Relaxed structures: SiC

The amount of N in SiC was varied, by putting it in place of one C atom (site 3 of 7) in cells of 42 and 14 atoms. In each cell the atoms and the lattice relaxed.

N substituting for C (site 3 of 7) in SiC (R3m), 4.76% N, relaxed in r2SCAN (VASP):
42
Lattice="4.6108 -2.662 0.0036 0.0006 -5.3231 0.0018 1.5265 -0.8813 -17.5723" pbc="T T T"
C 3.064 -5.329 -16.931
C 1.537 -2.65 -16.933
C 4.591 -2.651 -16.931
Si 3.053 -5.293 -15.089
Si 1.501 -2.659 -15.091
Si 4.609 -2.661 -15.089
C 1.516 -4.422 -14.429
C 4.588 -4.425 -14.427
N 3.052 -1.762 -14.432
Si 1.53 -4.432 -12.545
Si 4.604 -4.433 -12.543
Si 3.067 -1.771 -12.532
C 3.069 -5.327 -11.941
C 1.538 -2.656 -11.943
C 4.601 -2.656 -11.94
Si 3.073 -5.327 -10.033
Si 1.539 -2.659 -10.035
Si 4.606 -2.659 -10.032
C 4.611 -6.208 -9.422
C 3.072 -3.55 -9.424
C 1.533 -0.885 -9.426
Si 4.613 -6.211 -7.523
Si 3.075 -3.551 -7.525
Si 1.537 -0.887 -7.527
C 1.538 -4.437 -6.909
C 4.612 -4.437 -6.907
C 3.075 -1.775 -6.911
Si 1.537 -4.436 -5.008
Si 4.611 -4.436 -5.006
Si 3.073 -1.774 -5.009
C 4.61 -6.21 -4.383
C 3.073 -3.548 -4.385
C 1.536 -0.887 -4.384
Si 4.609 -6.21 -2.494
Si 3.072 -3.548 -2.496
Si 1.535 -0.886 -2.494
C 3.074 -5.321 -1.87
C 1.535 -2.663 -1.871
C 4.607 -2.66 -1.869
Si 3.076 -5.322 0.001
Si 1.537 -2.664 -0.001
Si 4.609 -2.661 0.001

N substituting for C (site 3 of 7) in SiC (R3m), 4.76% N, relaxed in PBEsol (VASP):
42
Lattice="4.6152 -2.6646 0.0039 0.0005 -5.3284 0.0019 1.5274 -0.8818 -17.5825" pbc="T T T"
C 3.066 -5.334 -16.941
C 1.538 -2.652 -16.943
C 4.595 -2.653 -16.941
Si 3.055 -5.3 -15.095
Si 1.503 -2.659 -15.097
Si 4.61 -2.662 -15.094
C 1.516 -4.425 -14.436
C 4.591 -4.429 -14.434
N 3.054 -1.763 -14.44
Si 1.532 -4.436 -12.55
Si 4.608 -4.437 -12.548
Si 3.07 -1.773 -12.539
C 3.072 -5.332 -11.948
C 1.539 -2.658 -11.949
C 4.605 -2.659 -11.946
Si 3.075 -5.332 -10.039
Si 1.541 -2.661 -10.041
Si 4.61 -2.661 -10.038
C 4.615 -6.214 -9.428
C 3.075 -3.554 -9.43
C 1.534 -0.886 -9.432
Si 4.617 -6.216 -7.528
Si 3.077 -3.554 -7.53
Si 1.538 -0.888 -7.532
C 1.54 -4.441 -6.913
C 4.616 -4.441 -6.911
C 3.078 -1.777 -6.916
Si 1.538 -4.441 -5.012
Si 4.615 -4.44 -5.01
Si 3.076 -1.776 -5.014
C 4.614 -6.216 -4.386
C 3.076 -3.552 -4.388
C 1.538 -0.888 -4.387
Si 4.614 -6.216 -2.497
Si 3.075 -3.551 -2.498
Si 1.537 -0.887 -2.495
C 3.077 -5.326 -1.871
C 1.536 -2.666 -1.873
C 4.611 -2.662 -1.871
Si 3.08 -5.327 0.002
Si 1.538 -2.667 0
Si 4.612 -2.663 0.002

N substituting for C (site 3 of 7) in SiC (R3m), 14.3% N, relaxed in r2SCAN (VASP):
14
Lattice="-1.5353 2.6592 0 1.5353 2.6592 0 -1.5353 -0.8864 -17.4871" pbc="T T T"
Si 0 1.773 -17.458
C -1.535 2.659 -16.832
Si -1.535 2.659 -15.02
N -1.535 0.886 -14.337
Si -1.535 0.886 -12.47
C -1.535 2.659 -11.93
Si -1.535 2.659 -10.006
C 0 1.773 -9.407
Si 0 1.773 -7.507
C 0 3.546 -6.889
Si 0 3.546 -4.989
C 0 1.773 -4.362
Si 0 1.773 -2.472
C -1.535 2.659 -1.846

N substituting for C (site 3 of 7) in SiC (R3m), 14.3% N, relaxed in PBEsol (VASP):
14
Lattice="-1.5376 2.6633 0 1.5376 2.6633 0 -1.5376 -0.8878 -17.4808" pbc="T T T"
Si 0 1.776 -17.449
C -1.538 2.663 -16.819
Si -1.538 2.663 -15.003
N -1.538 0.888 -14.334
Si -1.538 0.888 -12.466
C -1.538 2.663 -11.931
Si -1.538 2.663 -10.007
C 0 1.776 -9.409
Si 0 1.776 -7.507
C 0 3.551 -6.889
Si 0 3.551 -4.989
C 0 1.776 -4.36
Si 0 1.776 -2.47
C -1.538 2.663 -1.844
